Crystal record: CrSe2O6 (P21/c)

CrSe2O6 was modelled from MnSe2O6 (P21/c) by replacing Mn by Cr.

PBE: plane-wave DFT (VASP), gave the structure
PET-OMat-S: machine-learned potential, relaxed for itself
r2SCAN: meta-GGA DFT (VASP), at the PBE geometry

Computing times, on virtual CPUs of a shared server
Method | k-points | Work | Runs | Total CPU time
PBE (VASP) | 8×5×5 | 3 cells of 18 atoms, relaxed | 21 | 7.4 h
r2SCAN (VASP) | 8×5×5 | 2 cells of 18 atoms, fixed geometry | 16 | 6.5 h
PET-OMat-S | n/a | 3 cells of 18 atoms, relaxed, some with phonons and elastic constants | 79 | 0.7 min
This crystal was computed as one of a series. A total includes any relaxation, mostly from another method's geometry, and further runs for band edges, spin states, other properties or references, whose cells and meshes can differ.

The density of states is a broadened average over interpolated bands, and can be 20% or more from the value at the Fermi level itself. Bulk CrSe2O6 was computed with parallel spins. At its relaxed geometry under PBE, one antiparallel start ends about 35 meV per magnetic atom higher, and no other order was tried.

Monoclinic, P21/c (No. 14), with a = 5.185 Å, b = 6.973 Å, c = 9.092 Å, β = 124.4°
O 4e (0.194, 0.910, 0.241), 4e (0.289, 0.209, 0.085), 4e (0.717, 0.162, 0.018)
Cr 2a (0, 0, 0)
Se 4e (0.692, 0.172, 0.201)

At 0 K, PET-OMat-S finds no imaginary vibration in a supercell of 72 atoms.

Property | Method and value
Band gap (eV) | PBE gives 0.00, r2SCAN gives 0.25
Formation energy (eV/atom) | PBE gives −1.121
Spin moment per atom (μB) | PBE gives 0.22, r2SCAN gives 0.22
Volume per atom (Å³) | PBE gives 15.07, PET-OMat-S gives 15.27
Bulk modulus (GPa) | PET-OMat-S gives 30
Density of states within 0.4 eV of E_F (states/eV per atom) | PBE gives 0.30

It has no band gap in PBE, and the states at the Fermi level are mainly Cr d and O p.